Relaxed structures: CdNiO2

Films of CdNiO2 with (11-20) faces were cut to different thicknesses. Each has the bulk's composition, and bare surfaces. Indices refer to the conventional cell of the ordered crystal (P3m1). The in-plane lattice was held at the bulk's, and all atoms relaxed.

CdNiO2 (P3m1), spin-polarized, relaxed in LDA:
{"group": "P3m1", "cell": {"a": 3.254, "c": 5.522}, "sites": [["Cd", "1c", "2/3", "1/3", 0.0166], ["Ni", "1a", 0, 0, 0.4963], ["O", "1a", 0, 0, 0.8344], ["O", "1c", "2/3", "1/3", 0.4134]]}

The (11-20) surface of CdNiO2 (P3m1), 4.9 Å film, spin-polarized, relaxed in LDA:
12
Lattice="5.5218 0 0 0 5.6366 0 0 0 16.2587" pbc="T T F"
O 1.005 2.628 6.403
Cd 5.368 4.328 6.526
O 3.376 4.856 6.651
Ni 2.607 3.27 6.941
Ni 2.723 0.165 8.129
Cd 5.502 1.731 8.129
O 3.31 1.947 8.129
O 0.85 5.449 8.129
Ni 2.607 3.27 9.318
O 3.376 4.856 9.607
Cd 5.368 4.328 9.733
O 1.005 2.628 9.856

The (11-20) surface of CdNiO2 (P3m1), 6.5 Å film, spin-polarized, relaxed in LDA:
16
Lattice="5.5218 0 0 0 5.6366 0 0 0 17.888" pbc="T T F"
O 1.012 2.74 6.257
Cd 5.372 4.435 6.538
O 3.333 4.771 6.802
Ni 2.605 3.159 6.998
Cd 0.004 1.826 7.933
O 3.317 1.879 8.111
O 0.832 5.52 8.121
Ni 2.734 0.095 8.275
Ni 2.734 2.913 9.613
O 0.832 2.702 9.767
O 3.317 4.697 9.777
Cd 0.004 4.644 9.955
Ni 2.605 0.341 10.89
O 3.333 1.952 11.086
Cd 5.372 1.617 11.35
O 1.012 5.559 11.631

The (11-20) surface of CdNiO2 (P3m1), 8.1 Å film, spin-polarized, relaxed in LDA:
20
Lattice="5.5218 0 0 0 5.6366 0 0 0 19.5174" pbc="T T F"
O 1.033 2.734 6.219
Cd 5.423 4.463 6.446
O 3.382 4.689 6.841
Ni 2.598 3.097 7.028
Cd 5.492 1.895 7.924
O 0.853 5.598 8.007
O 3.299 1.883 8.226
Ni 2.74 0.077 8.254
O 0.773 2.744 9.759
Ni 2.696 2.851 9.759
O 3.254 4.692 9.759
Cd 5.465 4.723 9.759
Ni 2.74 0.077 11.264
O 3.299 1.883 11.291
O 0.853 5.598 11.51
Cd 5.492 1.895 11.593
Ni 2.598 3.097 12.489
O 3.382 4.689 12.676
Cd 5.423 4.463 13.072
O 1.033 2.734 13.299

The (11-20) surface of CdNiO2 (P3m1), 9.8 Å film, spin-polarized, relaxed in LDA:
24
Lattice="5.5218 0 0 0 5.6366 0 0 0 21.1467" pbc="T T F"
O 1.112 2.749 6.181
Cd 5.497 4.469 6.456
O 3.465 4.655 6.963
Ni 2.649 3.071 7.062
Cd 5.49 1.882 7.818
O 0.877 5.611 8.033
Ni 2.751 0.042 8.333
O 3.321 1.836 8.254
O 0.733 2.809 9.64
Ni 2.646 2.867 9.726
Cd 5.383 4.77 9.753
O 3.171 4.697 9.899
O 3.171 1.878 11.247
Ni 2.646 0.049 11.421
Cd 5.383 1.951 11.393
O 0.733 5.627 11.507
Ni 2.751 2.86 12.814
O 3.321 4.654 12.893
O 0.877 2.792 13.113
Cd 5.49 4.7 13.328
Ni 2.649 0.253 14.084
O 3.465 1.837 14.183
Cd 5.497 1.65 14.691
O 1.112 5.567 14.966
